Relaxed structures: InGa2Al2As5

In InGa2Al2As5, a fraction x of the As atoms was replaced by P. Every composition used one cell of 10 atoms with 5 of these sites, and the atoms and the lattice relaxed.

InGa2Al2As4P (Cm), relaxed in PBE (Quantum ESPRESSO):
{"group": "Cm", "cell": {"a": 13.516, "b": 4.082, "c": 10.008, "beta": 119.29}, "sites": [["Al", "2a", 0.1959, 0, 0.7895], ["Al", "2a", 0.3045, 0.5, 0.2016], ["As", "2a", 0.1132, 0.5, 0.173], ["As", "2a", 0.2863, 0.5, 0.9424], ["As", "2a", 0.4033, 0, 0.3482], ["As", "2a", 0.4952, 0.5, 0.7326], ["Ga", "2a", 0.1079, 0.5, 0.4171], ["Ga", "2a", 0.3917, 0, 0.5903], ["In", "2a", 0.0002, 0, 0.0009], ["P", "2a", 0.2018, 0, 0.5544]]}

InGa2Al2As2P3 (Cm), relaxed in PBE (Quantum ESPRESSO):
{"group": "Cm", "cell": {"a": 13.312, "b": 4.018, "c": 9.827, "beta": 119.29}, "sites": [["Al", "2a", 0.2013, 0, 0.7972], ["Al", "2a", 0.2972, 0.5, 0.1928], ["As", "2a", 0.4009, 0, 0.3423], ["As", "2a", 0.4983, 0.5, 0.7385], ["Ga", "2a", 0.1081, 0.5, 0.4113], ["Ga", "2a", 0.3936, 0, 0.5905], ["In", "2a", 0.4996, 0.5, 0.0085], ["P", "2a", 0.1115, 0.5, 0.1712], ["P", "2a", 0.2023, 0, 0.5545], ["P", "2a", 0.2872, 0.5, 0.9432]]}

InGa2Al2P5 (Cm), relaxed in PBE (Quantum ESPRESSO):
{"group": "Cm", "cell": {"a": 13.09, "b": 3.949, "c": 9.688, "beta": 119.37}, "sites": [["Al", "2a", 0.1966, 0, 0.797], ["Al", "2a", 0.3035, 0.5, 0.2028], ["Ga", "2a", 0.1027, 0.5, 0.4094], ["Ga", "2a", 0.3964, 0, 0.5908], ["In", "2a", 0.0009, 0, 0.0008], ["P", "2a", 0.0035, 0, 0.2667], ["P", "2a", 0.0979, 0.5, 0.6537], ["P", "2a", 0.2129, 0, 0.0534], ["P", "2a", 0.2975, 0.5, 0.445], ["P", "2a", 0.3881, 0, 0.8303]]}
